Tetragonal HfNi4As2 from first principles

The starting structure is Materials Project mp-1104089.

VASP relaxed the atoms and the lattice in PBE, with PBE PAW potentials (Ni_pv, As, Hf_pv), a 520 eV cutoff, Gaussian smearing of 0.1 eV and 4×4×7 k-points along the computed cell's own vectors. The spins are collinear and spin–orbit coupling is left out, so no moment has an orbital part. An atom's moment is the part within a sphere round it, so the atoms' moments needn't add up to the cell's.

Computing times, on virtual CPUs of a shared server
Method | k-points | Work | Runs | Total CPU time
PBE (VASP) | 4×4×7 | 1 cell of 14 atoms, relaxed | 9 | 6.7 h
A total includes any relaxation, mostly from another method's geometry, and further runs for band edges, spin states, other properties or references, whose cells and meshes can differ.

The PBE formation energy is against the pure elements, each relaxed by the same method, and has no fitted corrections. In a test on known compounds, such values lay typically 0.05 eV per atom from measured enthalpies, and over 0.18 in one case of ten. It doesn't show whether the crystal is stable against other compounds.

The crystal is tetragonal (P42/mnm). Its 14-atom cell in JSON:
{"lattice_angstrom": [[7.0453, 0.0, 0.0], [0.0, 7.0453, 0.0], [0.0, 0.0, 3.7505]], "species": ["Ni", "Ni", "Ni", "Ni", "Ni", "Ni", "Ni", "Ni", "As", "As", "As", "As", "Hf", "Hf"], "fractional": [[0.1558, 0.591, 0.5], [0.8442, 0.409, 0.5], [0.3442, 0.091, 0.0], [0.6558, 0.909, 0.0], [0.591, 0.1558, 0.5], [0.409, 0.8442, 0.5], [0.091, 0.3442, 0.0], [0.909, 0.6558, 0.0], [0.7158, 0.7158, 0.5], [0.2842, 0.2842, 0.5], [0.7842, 0.2158, 0.0], [0.2158, 0.7842, 0.0], [0.5, 0.5, 0.0], [0.0, 0.0, 0.5]]}

Spin moments in μB, in the same order of atoms:
PBE: 0.00 0.00 0.00 0.00 0.00 0.00 0.00 0.00 0.00 0.00 0.00 0.00 0.00 0.00

Property | Method and value
Net spin moment of the 14-atom cell | PBE gives 0.00 μB
Formation energy | PBE gives −0.490 eV/atom
Volume | PBE gives 13.30 Å³ per atom

In PBE the state given has no atom with a moment of 0.1 μB or more, and no gap or one of under 0.1 eV. Its spins started with sizes of 1.5 μB on Ni. The crystal was first relaxed from a start with parallel spins, and two other patterns of signs were then tried at that geometry. Both ended with much the same moments as the first. An order that wasn't tried may lie lower. The relaxation kept the symmetry of the atoms and their starting spins. Any distortions of under 0.02 Å were then averaged out.